Trigonal Bi2TeSe from first principles

The starting structure is that of BiTe (P-3m1), with half of the Te replaced by Se in one ordered arrangement.

Method
The geometry is from PBE+D3(BJ) (Quantum ESPRESSO, 45 Ry cutoff) under symmetry constraints. Single-point runs followed with the hybrid r2SCAN0 (VASP) and revTPSS (VASP). Values from the machine-learned potential PET-OMAD-S+D3(BJ) follow a separate relaxation.

Computing times, on virtual CPUs of a shared server
Method | k-points | One run
PBE+D3(BJ) (Quantum ESPRESSO) | 7×7×1 | 4.1 min on 4 CPUs
revTPSS (VASP) | 7×7×1 | not given
r2SCAN0 (VASP) | 4×4×1 | not given
PET-OMAD-S+D3(BJ) | n/a | under 1 s on 1 CPU
One run is the wall time to compute the 12-atom cell from scratch, at fixed geometry with those k-points, plus any analysis of its bands, orbitals and charges, which differs between methods.

The r2SCAN0 k-mesh misses a band edge, which was reached by a step of 0.22 eV along the PBE+D3(BJ) bands. Spin-orbit coupling is left out of the properties listed below, though the crystal holds Bi and Te. A review of the runs doubts the band gap from r2SCAN0 (VASP), as the step to a band edge, which was taken from another method's bands, may not hold here.

Properties
Property | Method and value
Band gap (eV) | r2SCAN0 gives 0.78, revTPSS gives 0.02
Formation energy (eV/atom) | PBE+D3(BJ) gives −0.262, PET-OMAD-S+D3(BJ) gives −0.253
Volume per atom (Å³) | PBE+D3(BJ) gives 31.15, PET-OMAD-S+D3(BJ) gives 29.45
Bulk modulus (GPa) | PET-OMAD-S+D3(BJ) gives 48

Stability
At 0 K, PET-OMAD-S+D3(BJ) finds no imaginary vibration in a supercell of 48 atoms.

Structure
The crystal is trigonal (P3m1). Its primitive cell in POSCAR format:
Bi2TeSe
1.0
2.1605 3.7421 0
2.1605 -3.7421 0
0 0 -23.1168
Se Te Bi
3 3 6
Direct
0.3333 0.6667 0.0548
0 0 0.3597
0.3333 0.6667 0.7945
0.6667 0.3333 0.9498
0 0 0.6401
0.6667 0.3333 0.2073
0.6667 0.3333 0.717
0.3333 0.6667 0.2949
0 0 0.1185
0 0 0.8741
0.3333 0.6667 0.532
0.6667 0.3333 0.4573